Computed properties of AgLiAl2Te4 (I-4)

This crystal was derived from AgCuAl2Te4 (I-4) by replacing Cu by Li.

How was it computed?
The geometry is from PBEsol (VASP, 520 eV cutoff) under symmetry constraints. Single-point runs followed with the hybrid HSE06 (VASP). Values from the machine-learned potential PET-OMat-S follow a separate relaxation.

Computing times, on virtual CPUs of a shared Intel Xeon server
Method | k-points | One run
PBEsol (VASP) | 8×8×8 | not given
r2SCAN (GPAW) | 8×8×8 | 6.2 min on 8 CPUs
HSE06 (VASP) | 8×8×8 | not given
PET-OMat-S | n/a | under 1 s on 1 CPU
One run is the wall time to compute the 8-atom cell from scratch, at fixed geometry with those k-points, plus any analysis of its bands, orbitals and charges, which differs between methods. HSE06 (VASP) takes its exact exchange from every second k-point along each axis.

Spin-orbit coupling is left out of the properties listed below, though the crystal holds Te.

Where are the atoms?
The crystal is tetragonal (I-4). Its primitive cell in extended XYZ format, in Å:
8
Lattice="-3.1496 3.1496 5.9742 3.1496 -3.1496 5.9742 3.1496 3.1496 -5.9742" pbc="T T T"
Al 0 0 5.974
Al 0 3.15 2.987
Li 3.15 0 2.987
Ag 0 0 0
Te 4.632 1.59 -1.512
Te 1.59 1.667 1.512
Te -1.482 1.56 4.462
Te 1.56 1.482 7.486

Li has 4 Te at 2.72 Å; Al has 4 Te at 2.63 Å; Ag has 4 Te at 2.76 Å.

What is known of its stability?
At 0 K, PET-OMat-S finds no imaginary vibration in a supercell of 64 atoms.

What does the calculation predict?
Property | Method and value
Band gap (eV) | PBEsol gives 1.79, HSE06 gives 2.74
Formation energy (eV/atom) | PBEsol gives −0.480, PET-OMat-S gives −0.550
Volume per atom (Å³) | PBEsol gives 29.63, PET-OMat-S gives 30.99
Bulk modulus (GPa) | PET-OMat-S gives 34
Harmonic-mean electron mass (m_e) | PBEsol gives 0.166
Harmonic-mean hole mass (m_e) | PBEsol gives 0.37

In PBEsol the gap is direct; the valence edge is mainly Te p; the conduction edge is mainly Te s and Al s.